Trigonal MgLaNi2In2 from first principles

This crystal was derived from MgLaNi2Ga2 (P-3m1) by replacing Ga by In.

How was it computed?
We optimised the atoms and lattice with plane-wave r2SCAN in VASP, keeping the symmetry. We then ran the hybrid HSE06 (VASP) on the result. For comparison we relaxed it with PBEsol (VASP) and the machine-learned potential MACE-MPA-0.

Computing times, on virtual CPUs of a shared Intel Xeon server
Method | k-points | One run
r2SCAN (VASP) | 10×10×5 | 2.8 min on 4 CPUs
PBEsol (VASP) | 10×10×5 | 2.4 min on 1 CPU
MVS (VASP) | 10×10×5 | 10 min on 1 CPU
LAK (VASP) | 10×10×5 | 16 min on 1 CPU
HSE06 (VASP) | 8×8×4 | 12 min on 16 CPUs
MACE-MPA-0 | n/a | under 1 s on 1 CPU
One run is the wall time to compute the 6-atom cell from scratch, at fixed geometry with those k-points, plus any analysis of its bands, orbitals and charges, which differs between methods. HSE06 (VASP) takes its exact exchange from every second k-point along each axis.

The properties listed below are for a state with no moment on Ni. HSE06 tends to make a metal's bands too wide and its moments too large, so a GGA is often nearer to measurement. The density of states is a broadened average over interpolated bands, and can be 20% or more from the value at the Fermi level itself.

Where are the atoms?
{"space_group": "P-3m1 (No. 164)", "abc_angstrom": [4.473, 4.473, 7.164], "angles": [90, 90, 120], "sites": [["Mg", "1b", 0, 0, 0.5], ["Ni", "2d", 0.3333, 0.6667, 0.3138], ["In", "2d", 0.6667, 0.3333, 0.3029], ["La", "1a", 0, 0, 0]]}

What does the calculation predict?
Formation energy (eV/atom): r2SCAN gives −0.336, PBEsol gives −0.300, MACE-MPA-0 gives −0.302
Volume per atom (Å³): r2SCAN gives 20.68, PBEsol gives 20.02, MACE-MPA-0 gives 21.05
Bulk modulus (GPa): MACE-MPA-0 gives 64
Density of states at E_F (states/eV per atom): r2SCAN gives 0.74, HSE06 gives 0.59, PBEsol gives 0.75

It has no band gap in r2SCAN. It has none in HSE06 either.

What is known of its stability?
At 0 K, MACE-MPA-0 finds a vibration that is very soft or unstable.